Relaxed structures: Ta3Ag

In Ta3Ag, a fraction x of the Ta atoms was replaced by Hf. Every composition used one cell of 8 atoms with 6 of these sites, and the atoms and the lattice relaxed.

HfTa5Ag2 (P-4m2), relaxed in PBEsol:
{"group": "P-4m2", "cell": {"a": 5.204, "c": 5.246}, "sites": [["Ag", "2g", 0, 0.5, 0.2402], ["Hf", "1a", 0, 0, 0], ["Ta", "1d", 0, 0, 0.5], ["Ta", "4k", 0.2495, 0.5, 0.7359]]}

Hf2TaAg (Ama2), relaxed in PBEsol:
{"group": "Ama2", "cell": {"a": 5.339, "b": 7.549, "c": 7.509}, "sites": [["Ag", "4b", 0.25, 0.254, 0.75], ["Hf", "4a", 0, 0, 0.5065], ["Hf", "4b", 0.25, 0.1268, 0.1221], ["Ta", "4b", 0.25, 0.3806, 0.3714]]}

Hf5TaAg2 (P-4m2), relaxed in PBEsol:
{"group": "P-4m2", "cell": {"a": 5.382, "c": 5.358}, "sites": [["Ag", "2g", 0, 0.5, 0.2527], ["Hf", "1c", 0.5, 0.5, 0.5], ["Hf", "4j", 0, 0.2519, 0.756], ["Ta", "1b", 0.5, 0.5, 0]]}

Hf3Ag (Pm-3n), relaxed in PBEsol:
{"group": "Pm-3n", "cell": {"a": 5.423}, "sites": [["Ag", "2a", 0, 0, 0], ["Hf", "6c", 0, 0.5, 0.25]]}
